Computed properties of Sc3Hf5N8 (R-3m)

The starting structure is a calculated one from the Alexandria database (agm005718227).

r2SCAN: meta-GGA DFT (VASP), gave the structure
SevenNet-0: machine-learned potential, relaxed for itself

Computing times, on virtual CPUs of a shared Intel Xeon server
Method | k-points | One run
r2SCAN (VASP) | 6×6×6 | not given
r2SCAN (GPAW) | 6×6×6 | 16 min on 8 CPUs
HLE17 (VASP) | 6×6×6 | not given
SevenNet-0 | n/a | under 1 s on 1 CPU
One run is the wall time to compute the 16-atom cell from scratch, at fixed geometry with those k-points, plus any analysis of its bands, orbitals and charges, which differs between methods.

The density of states is a broadened average over interpolated bands, and can be 20% or more from the value at the Fermi level itself.

data_Sc3Hf5N8
_symmetry_space_group_name_H-M 'R-3m'
_symmetry_Int_Tables_number 166
_cell_length_a 6.373
_cell_length_b 6.373
_cell_length_c 15.623
_cell_angle_alpha 90
_cell_angle_beta 90
_cell_angle_gamma 120
loop_
_atom_site_label
_atom_site_fract_x
_atom_site_fract_y
_atom_site_fract_z
N1 0 0 0.2523
N2 0.1678 0.3356 0.0822
Sc1 0 0.5 0.5
Hf1 0 0 0
Hf2 0 0 0.5
Hf3 0 0.5 0

Property | Method and value
Formation energy (eV/atom) | r2SCAN gives −2.141, SevenNet-0 gives −1.909
Volume per atom (Å³) | r2SCAN gives 11.45, SevenNet-0 gives 11.60
Bulk modulus (GPa) | SevenNet-0 gives 242
Density of states within 0.4 eV of E_F (states/eV per atom) | r2SCAN gives 0.25

It has no band gap in r2SCAN, and the states at the Fermi level are mainly Hf d and Sc d.

At 0 K, SevenNet-0 finds no imaginary vibration at the zone centre.